Relaxed structures: LiZnPS4

Films of LiZnPS4 with (100) faces were cut to different thicknesses. Each has the bulk's composition, and bare surfaces. The in-plane lattice was held at the bulk's, and all atoms relaxed.

The (100) surface of LiZnPS4 (I-4), 5.7 Å film, relaxed in PBEsol (Quantum ESPRESSO):
14
Lattice="5.7194 0 0 0 8.8767 0 0 0 18.4604" pbc="T T F"
S 0.982 0.955 6.474
S 4.559 3.419 6.577
P 0.036 2.186 7.685
Li 2.615 0.439 8.057
Zn 3.188 3.994 8.261
S 1.285 3.168 9.08
S 4.481 1.373 9.157
S 4.098 5.811 9.304
S 1.574 7.606 9.381
Zn 5.391 8.433 10.199
Li 0.244 4.877 10.403
P 2.824 6.624 10.775
S 4.02 7.857 11.884
S 1.878 5.394 11.986

The (100) surface of LiZnPS4 (I-4), 8.6 Å film, relaxed in PBEsol (Quantum ESPRESSO):
21
Lattice="5.7194 0 0 0 8.8767 0 0 0 21.3207" pbc="T T F"
S 1.076 1.014 6.48
S 4.515 3.334 6.539
P 0.045 2.186 7.686
Li 2.772 0.232 7.899
Zn 3.18 3.875 8.249
S 1.204 3.289 9.041
S 4.481 1.327 9.109
S 4.08 5.703 9.331
S 1.555 7.731 9.442
Zn 0 0.113 10.66
Li 0 4.594 10.66
P 2.86 6.706 10.66
S 4.165 7.731 11.878
S 1.639 5.703 11.99
S 1.239 1.327 12.212
S 4.515 3.289 12.28
Zn 2.539 3.875 13.071
Li 2.947 0.232 13.422
P 5.674 2.186 13.634
S 4.644 1.014 14.841
S 1.205 3.334 14.782

The (100) surface of LiZnPS4 (I-4), 11.4 Å film, relaxed in PBEsol (Quantum ESPRESSO):
28
Lattice="5.7194 0 0 0 8.8767 0 0 0 24.1809" pbc="T T F"
S 1.058 0.992 6.468
S 4.531 3.353 6.543
P 0.05 2.179 7.677
Li 2.752 0.234 7.904
Zn 3.192 3.884 8.259
S 1.227 3.243 9.048
S 4.471 1.334 9.101
S 4.099 5.705 9.337
S 1.544 7.692 9.423
Zn 5.682 0.059 10.608
Li 0 4.518 10.668
P 2.849 6.688 10.664
S 4.143 7.737 11.865
S 1.661 5.643 11.962
S 1.198 1.204 12.219
S 4.436 3.298 12.316
Li 2.86 0.079 13.513
P 0.011 2.25 13.517
Zn 2.897 4.498 13.573
S 4.48 1.267 14.844
S 1.316 3.254 14.757
S 4.108 5.772 15.08
S 1.633 7.681 15.133
Zn 5.387 8.322 15.922
Li 0.107 4.672 16.277
P 2.81 6.618 16.504
S 4.048 7.791 17.638
S 1.802 5.43 17.713

The (100) surface of LiZnPS4 (I-4), 14.3 Å film, relaxed in PBEsol (Quantum ESPRESSO):
35
Lattice="5.7194 0 0 0 8.8767 0 0 0 27.0412" pbc="T T F"
S 1.07 0.983 6.47
S 4.536 3.332 6.535
P 0.059 2.17 7.677
Li 2.773 0.233 7.899
Zn 3.2 3.88 8.247
S 1.233 3.249 9.038
S 4.487 1.326 9.105
S 4.109 5.693 9.336
S 1.56 7.698 9.419
Zn 5.704 0.062 10.621
Li 0.002 4.501 10.671
P 2.862 6.687 10.655
S 4.16 7.721 11.864
S 1.654 5.66 11.954
S 1.22 1.218 12.221
S 4.425 3.263 12.297
Li 2.86 0.021 13.521
P 0 2.236 13.521
Zn 2.86 4.446 13.521
S 1.294 3.263 14.744
S 4.5 1.218 14.82
S 4.066 5.66 15.087
S 1.56 7.721 15.177
Zn 0.015 0.062 16.42
Li 5.718 4.501 16.37
P 2.858 6.687 16.386
S 4.159 7.698 17.622
S 1.61 5.693 17.705
S 1.232 1.326 17.936
S 4.486 3.249 18.003
Zn 2.52 3.88 18.794
Li 2.946 0.233 19.143
P 5.66 2.17 19.365
S 1.184 3.332 20.506
S 4.649 0.983 20.571
